Relaxed structures: CrFeBr4

In CrFeBr4, every Br atom was replaced by Cl or I. Each began in the structure of CrFeBr4, and the atoms and the lattice relaxed within its symmetry.

CrFeCl4 (Cm), held on the lattice of CrFeBr4, spin-polarized, relaxed in rev-vdW-DF2 (VASP):
{"group": "Cm", "cell": {"a": 6.616, "b": 3.658, "c": 12.407, "beta": 92.73}, "sites": [["Cl", "2a", 0.0109, 0.5, 0.4798], ["Cl", "2a", 0.1973, 0, 0.7635], ["Cl", "2a", 0.322, 0.5, 0.2683], ["Cl", "2a", 0.4698, 0, 0.9831], ["Cr", "2a", 0.3336, 0.5, 0.8733], ["Fe", "2a", 0.1664, 0, 0.374]]}
